Relaxed structures: InGaN2

One point defect at a time was put into InGaN2: N vacancy (next to 1 Ga and 3 In); Ga vacancy (site 1 of 2); In vacancy (site 1 of 2). The perfect cell has 32 atoms. Its lattice was held, and the atoms relaxed.

A neutral N vacancy (next to 1 Ga and 3 In) in InGaN2 (P3m1), 32-atom cell, relaxed in PBEsol (VASP):
{"group": "P3m1", "cell": {"a": 6.708, "c": 11.001}, "sites": [["Ga", "1a", 0, 0, 0.4773], ["Ga", "1c", "2/3", "1/3", 0.2608], ["Ga", "3d", 0.168, 0.3359, 0.2598], ["Ga", "3d", 0.5011, 0.0023, 0.4932], ["In", "1a", 0, 0, 0.0124], ["In", "1c", "2/3", "1/3", 0.7426], ["In", "3d", 0.0011, 0.5005, 0.0091], ["In", "3d", 0.1561, 0.3121, 0.7384], ["N", "1a", 0, 0, 0.2116], ["N", "1c", "2/3", "1/3", 0.4386], ["N", "1c", "2/3", "1/3", 0.9362], ["N", "3d", 0.0003, 0.5001, 0.2089], ["N", "3d", 0.0032, 0.5016, 0.6682], ["N", "3d", 0.1657, 0.3314, 0.934], ["N", "3d", 0.1668, 0.3337, 0.4398]]}

A neutral Ga vacancy (site 1 of 2) in InGaN2 (P3m1), 32-atom cell, spin-polarized, relaxed in PBEsol (VASP):
{"group": "P3m1", "cell": {"a": 6.708, "c": 11.001}, "sites": [["Ga", "1b", "1/3", "2/3", 0.4917], ["Ga", "3d", 0.0023, 0.5011, 0.2626], ["Ga", "3d", 0.3344, 0.1672, 0.489], ["In", "1a", 0, 0, 0.7399], ["In", "1b", "1/3", "2/3", 0.0102], ["In", "3d", 0.0005, 0.5002, 0.7402], ["In", "3d", 0.3338, 0.1669, 0.0112], ["N", "1a", 0, 0, 0.4562], ["N", "1a", 0, 0, 0.9353], ["N", "1b", "1/3", "2/3", 0.2082], ["N", "1b", "1/3", "2/3", 0.6662], ["N", "3d", 0.0005, 0.5003, 0.9334], ["N", "3d", 0.0013, 0.5007, 0.4391], ["N", "3d", 0.3341, 0.167, 0.6659], ["N", "3d", 0.3776, 0.1888, 0.2023]]}

A neutral In vacancy (site 1 of 2) in InGaN2 (P3m1), 32-atom cell, spin-polarized, relaxed in PBEsol (VASP):
{"group": "P3m1", "cell": {"a": 6.708, "c": 11.001}, "sites": [["Ga", "1a", 0, 0, 0.2596], ["Ga", "1b", "1/3", "2/3", 0.4899], ["Ga", "3d", 0.3324, 0.1662, 0.491], ["Ga", "3d", 0.5002, 0.0005, 0.2606], ["In", "1b", "1/3", "2/3", 0.0118], ["In", "3d", 0.0037, 0.5018, 0.7424], ["In", "3d", 0.3316, 0.1658, 0.009], ["N", "1a", 0, 0, 0.4376], ["N", "1a", 0, 0, 0.9436], ["N", "1b", "1/3", "2/3", 0.2078], ["N", "1b", "1/3", "2/3", 0.6653], ["N", "3d", 0.0007, 0.5003, 0.936], ["N", "3d", 0.001, 0.5005, 0.4369], ["N", "3d", 0.3342, 0.1671, 0.2081], ["N", "3d", 0.3485, 0.1743, 0.664]]}
